Relaxed structures: Ni6AuCu2Sn3

Films of Ni6AuCu2Sn3 with (10-10) faces were cut to different thicknesses. Each has the bulk's composition, and bare surfaces. Indices refer to the conventional cell of the ordered crystal (P-3m1). On the cubic axes of the simpler crystal in which Cu and Au aren't told apart, (10-10) is of the type {211}. The in-plane lattice was held at the bulk's, and all atoms relaxed.

The (10-10) surface of Ni6AuCu2Sn3 (P-3m1), 3.6 Å film, relaxed in PBEsol (Quantum ESPRESSO):
12
Lattice="4.2092 0 0 0 10.3976 0 0 0 15.4313" pbc="T T F"
Sn 0 1.732 6.317
Cu 0 6.944 6.521
Ni 0 4.267 6.765
Ni 0 9.343 6.771
Au 2.105 0 7.716
Sn 2.105 5.199 7.716
Ni 2.105 7.798 7.678
Ni 2.105 2.6 7.753
Ni 0 1.054 8.66
Ni 0 6.131 8.667
Cu 0 3.453 8.911
Sn 0 8.665 9.115

The (10-10) surface of Ni6AuCu2Sn3 (P-3m1), 7.3 Å film, relaxed in PBEsol (Quantum ESPRESSO):
24
Lattice="4.2092 0 0 0 10.3976 0 0 0 19.0783" pbc="T T F"
Sn 0 1.976 6.64
Cu 0 7.12 6.818
Ni 0 9.575 6.857
Ni 0 4.43 7.136
Au 2.105 0.423 7.437
Sn 2.105 5.707 7.38
Ni 2.105 8.291 7.491
Ni 2.105 3.141 7.759
Ni 0 0.726 9.104
Sn 0 8.502 9.085
Ni 0 5.827 9.196
Cu 0 3.33 9.259
Cu 2.105 7.068 9.82
Ni 2.105 4.571 9.883
Sn 2.105 1.896 9.993
Ni 2.105 9.672 9.974
Ni 0 7.256 11.319
Ni 0 2.107 11.587
Au 0 9.974 11.641
Sn 0 4.69 11.699
Ni 2.105 5.968 11.942
Ni 2.105 0.822 12.221
Cu 2.105 3.277 12.26
Sn 2.105 8.421 12.439

The (10-10) surface of Ni6AuCu2Sn3 (P-3m1), 10.9 Å film, relaxed in PBEsol (Quantum ESPRESSO):
36
Lattice="4.2092 0 0 0 10.3976 0 0 0 22.7252" pbc="T T F"
Sn 0 1.981 6.514
Cu 0 7.135 6.75
Ni 0 9.619 6.693
Ni 0 4.435 6.998
Au 2.105 0.417 7.456
Sn 2.105 5.667 7.455
Ni 2.105 8.272 7.464
Ni 2.105 3.077 7.804
Sn 0 8.664 8.943
Ni 0 0.979 8.973
Ni 0 6.008 9.006
Cu 0 3.474 9.153
Ni 2.105 4.545 10.007
Cu 2.105 7.049 10.033
Ni 2.105 9.669 10.019
Sn 2.105 1.916 10.182
Ni 0 7.735 11.249
Au 0 0 11.363
Sn 0 5.199 11.363
Ni 0 2.663 11.477
Sn 2.105 8.482 12.543
Ni 2.105 0.729 12.706
Cu 2.105 3.348 12.693
Ni 2.105 5.853 12.719
Cu 0 6.923 13.573
Ni 0 4.39 13.719
Sn 0 1.733 13.782
Ni 0 9.418 13.752
Ni 2.105 7.321 14.921
Ni 2.105 2.125 15.262
Sn 2.105 4.731 15.27
Au 2.105 9.98 15.27
Ni 0 5.962 15.727
Ni 0 0.779 16.032
Cu 0 3.263 15.976
Sn 0 8.417 16.211
